Computed properties of K4Na4SiGe3As8 (C2)

K4Na4SiGe3As8 was modelled from KNaGeAs2 (Ima2; itself made from K2GeAs2 by substitution) by replacing 25% of the Ge by Si in an ordered pattern.

Method
We optimised the atoms and lattice with plane-wave PBE in VASP, keeping the symmetry. We then ran the hybrid HSE06@PBE (GPAW) on the result. For comparison we relaxed it with the machine-learned potential PET-OMAD-S.

Computing times, on virtual CPUs of a shared server
Method | k-points | One run
PBE (VASP) | 3×3×2 | not given
TPSS (VASP) | 3×3×2 | not given
HSE06@PBE (GPAW) | 2×2×1 | 85 s on 4 CPUs
PET-OMAD-S | n/a | under 1 s on 1 CPU
One run is the wall time to compute the 20-atom cell from scratch, at fixed geometry with those k-points, plus any analysis of its bands, orbitals and charges, which differs between methods.

Structure
{"space_group": "C2 (No. 5)", "abc_angstrom": [9.428, 12.928, 9.497], "angles": [90, 91.64, 90], "sites": [["Na", "4c", 0.2076, 0.3601, 0.5468], ["Na", "4c", 0.2067, 0.8612, 0.0489], ["K", "4c", 0.4576, 0.1426, 0.2944], ["K", "4c", 0.0441, 0.1422, 0.2075], ["Si", "2b", 0, 0.0002, 0.5], ["Ge", "2a", 0, 0.4994, 0], ["Ge", "4c", 0.2517, 0.4988, 0.2521], ["As", "4c", 0.4672, 0.3921, 0.2959], ["As", "4c", 0.0364, 0.3909, 0.2139], ["As", "4c", 0.2095, 0.1054, 0.532], ["As", "4c", 0.2172, 0.6069, 0.036]]}

Properties
Property | Method and value
Band gap (eV) | PBE gives 0.73, HSE06@PBE gives 1.39
Formation energy (eV/atom) | PBE gives −0.342, PET-OMAD-S gives −0.329
Volume per atom (Å³) | PBE gives 28.93, PET-OMAD-S gives 27.55
Bulk modulus (GPa) | PET-OMAD-S gives 23

In PBE the valence edge is mainly As p; the conduction edge is mainly As s and Na s.

Stability
At 0 K, PET-OMAD-S finds no imaginary vibration in a supercell of 80 atoms.